Pb6CdSnS8 (P2/m)

The starting structure is that of PbS (Fm-3m), with 1/8 of the Pb replaced by Sn and 1/8 of the Pb replaced by Cd in one ordered arrangement.

How was it computed?
r2SCAN: meta-GGA DFT (VASP), gave the structure
HSE06: hybrid DFT (VASP), at the r2SCAN geometry
PBEsol: plane-wave DFT (GPAW), relaxed for itself

Computing times, on virtual CPUs of a shared AMD EPYC server
Method | k-points | One run
r2SCAN (VASP) | 4×6×2 | not given
r2SCAN (GPAW) | 4×6×2 | 7.3 min on 8 CPUs
PBEsol (GPAW) | 4×6×2 | 2.9 min on 8 CPUs
revTPSS (VASP) | 4×6×2 | not given
B3LYP (VASP) | 2×3×1 | not given
HSE06 (VASP) | 2×3×1 | not given
One run is the wall time to compute the 16-atom cell from scratch, at fixed geometry with those k-points, plus any analysis of its bands, orbitals and charges, which differs between methods.

Spin-orbit coupling is left out of the properties listed below, though the crystal holds Pb. The formation energy's elemental references include the S8 molecule.

Where are the atoms?
data_Pb6CdSnS8
_symmetry_space_group_name_H-M 'P2/m'
_symmetry_Int_Tables_number 10
_cell_length_a 7.237
_cell_length_b 4.168
_cell_length_c 13.8
_cell_angle_alpha 90
_cell_angle_beta 100.23
_cell_angle_gamma 90
loop_
_atom_site_label
_atom_site_fract_x
_atom_site_fract_y
_atom_site_fract_z
S1 0.3863 0 0.1144
S2 0.6171 0.5 0.3767
S3 0.1328 0 0.374
S4 0.8532 0.5 0.1181
Cd1 0.5 0.5 0
Sn1 0.5 0 0.5
Pb1 0 0 0
Pb2 0.2546 0.5 0.2472
Pb3 0.745 0 0.2453
Pb4 0 0.5 0.5

What does the calculation predict?
Band gap (eV): r2SCAN gives 0.33, HSE06 gives 0.51, PBEsol gives 0.00
Formation energy (eV/atom): r2SCAN gives −0.634, PBEsol gives −0.534
Volume per atom (Å³): r2SCAN gives 25.60, PBEsol gives 24.52

In r2SCAN the gap is nearly direct; the valence edge is mainly S p and Pb s; the conduction edge is mainly Pb p and S s. The hybrid B3LYP in the program VASP disagrees on the band gap, giving 1.08 eV.

What is known of its stability?
At 0 K, the machine-learned potential PET-OMAD-S finds no imaginary vibration in a supercell of 32 atoms.